Relaxed structures: Ge8SSe2Te5

One point defect at a time was put into Ge8SSe2Te5: Se vacancy (site 2 of 2); Te vacancy (site 3 of 5). The perfect cell has 48 atoms. Its lattice was held, and the atoms relaxed.

Ge8SSe2Te5 (P1), relaxed in PBEsol:
48
Lattice="-6.6896 6.1854 0.0495 6.799 6.3038 0.1603 -4.3939 1.8023 -13.9476" pbc="T T T"
Se -6.188 3.783 -13.234
Se -6.152 7.946 -13.164
Se -6.115 12.109 -13.094
Ge -7.838 6.123 -12.236
Ge -7.801 10.286 -12.166
Ge -1.075 8.264 -12.145
Te -3.076 5.954 -11.402
Te -9.802 7.976 -11.422
Te -3.04 10.117 -11.332
Ge -4.903 4.034 -10.405
Ge 1.859 6.175 -10.315
Ge -4.867 8.197 -10.335
Te -6.793 5.942 -9.581
Te -0.031 8.082 -9.49
Te -6.757 10.105 -9.511
Ge -1.882 1.987 -8.638
Ge -1.845 6.15 -8.569
Ge -1.809 10.313 -8.499
Te -3.796 3.893 -7.824
Te -3.759 8.056 -7.754
Te -3.723 12.219 -7.684
Ge 1.232 4.083 -6.678
Ge -5.494 6.106 -6.699
Ge 1.268 8.246 -6.608
Te -0.827 1.834 -6.048
Te -0.79 5.997 -5.978
Te -0.754 10.16 -5.908
Ge -2.51 4.079 -4.858
Ge 4.252 6.22 -4.768
Ge -2.474 8.242 -4.788
Se 2.272 3.957 -4.275
Se -4.454 5.98 -4.295
Se 2.309 8.12 -4.205
Ge 0.545 2.249 -3.398
Ge 0.581 6.412 -3.328
Ge 0.617 10.575 -3.258
S -1.263 3.907 -2.677
S -1.226 8.07 -2.607
S -1.19 12.233 -2.537
Ge -2.786 6.344 -1.653
Ge 3.976 8.485 -1.562
Ge -2.75 10.507 -1.583
Te 1.926 6.171 -0.851
Te -4.8 8.194 -0.871
Te 1.962 10.334 -0.781
Ge 0.008 0.145 -0.022
Ge 0.045 4.308 0.048
Ge 0.081 8.472 0.118

A neutral Se vacancy (site 2 of 2) in Ge8SSe2Te5 (P1), 48-atom cell, relaxed in PBEsol:
47
Lattice="-6.6896 6.1854 0.0495 6.799 6.3038 0.1603 -4.3939 1.8023 -13.9476" pbc="T T T"
Se -6.135 3.735 -13.263
Se -6.128 7.886 -13.211
Se -6.062 12.063 -13.05
Ge -7.817 10.27 -12.284
Ge -7.825 6.071 -12.232
Ge -1.064 8.206 -12.168
Te -3.071 5.916 -11.455
Te -9.779 7.921 -11.387
Te -3.022 10.053 -11.296
Ge -4.91 3.988 -10.42
Ge 1.803 6.117 -10.416
Ge -4.892 8.144 -10.278
Te -6.813 5.864 -9.552
Te -0.048 8.043 -9.508
Te -6.762 10.061 -9.424
Ge -1.895 1.928 -8.603
Ge -1.935 6.159 -8.594
Ge -1.866 10.255 -8.435
Te -3.8 3.834 -7.828
Te 2.893 5.973 -7.672
Te -3.805 8.016 -7.732
Ge 0.968 4.145 -6.693
Ge -5.514 6.045 -6.664
Ge 1.279 8.181 -6.597
Te -0.901 6.068 -6.012
Te -7.51 7.898 -5.813
Te -0.817 10.091 -5.804
Ge -2.595 4.127 -4.909
Ge 4.243 6.046 -4.616
Se -4.392 5.933 -4.299
Se 2.297 8.145 -4.207
Ge -2.749 8.993 -4.105
Ge 0.749 3.069 -3.858
Ge 0.584 6.388 -3.422
Ge 0.729 10.504 -3.275
S -1.247 3.979 -2.753
S -1.132 7.98 -2.551
S -1.082 12.247 -2.468
Ge -2.673 10.569 -1.758
Ge -2.772 6.29 -1.671
Ge 4.054 8.439 -1.596
Te -4.754 8.233 -1.029
Te 1.975 6.157 -0.948
Te 2.018 10.269 -0.765
Ge 0.084 0.156 -0.104
Ge 0.065 4.286 -0.01
Ge 0.114 8.421 0.141

A neutral Te vacancy (site 3 of 5) in Ge8SSe2Te5 (P1), 48-atom cell, relaxed in PBEsol:
47
Lattice="-6.6896 6.1854 0.0495 6.799 6.3038 0.1603 -4.3939 1.8023 -13.9476" pbc="T T T"
Se -6.186 3.78 -13.259
Ge -4.064 10.24 -13.282
Se -6.111 7.992 -13.172
Se -6.012 12.033 -13.068
Ge -7.974 5.85 -12.25
Ge -7.74 10.271 -12.187
Ge -1.43 8.906 -12.058
Te -9.778 7.931 -11.454
Te -2.985 6.018 -11.445
Ge -4.812 4.056 -10.479
Ge 1.862 6.161 -10.405
Ge -5.004 8.074 -10.341
Te -6.761 5.953 -9.655
Te -0.004 8.103 -9.613
Te -6.762 10.092 -9.512
Ge -1.894 1.981 -8.632
Ge -1.832 6.17 -8.615
Ge -1.879 10.243 -8.491
Te -3.783 3.908 -7.86
Te -3.779 8.049 -7.825
Te -3.73 12.229 -7.701
Ge 1.229 4.099 -6.661
Ge -5.512 6.068 -6.667
Ge 1.268 8.233 -6.674
Te -0.826 1.836 -6.055
Te -0.775 6.017 -5.981
Te -0.78 10.164 -5.951
Ge -2.487 4.07 -4.855
Ge 4.227 6.208 -4.789
Ge -2.496 8.216 -4.749
Se 2.278 3.976 -4.253
Se -4.475 5.96 -4.309
Se 2.289 8.125 -4.246
Ge 0.554 2.251 -3.382
Ge 0.579 6.439 -3.299
Ge 0.583 10.514 -3.275
S -1.25 3.919 -2.691
S -1.259 8.113 -2.623
S -1.194 12.185 -2.563
Ge -2.777 6.346 -1.608
Ge 3.99 8.478 -1.581
Ge -2.704 10.473 -1.546
Te -4.805 8.174 -0.862
Te 1.984 6.211 -0.805
Te 1.919 10.266 -0.792
Ge 0.029 0.068 -0.025
Ge 0.071 4.383 0.057
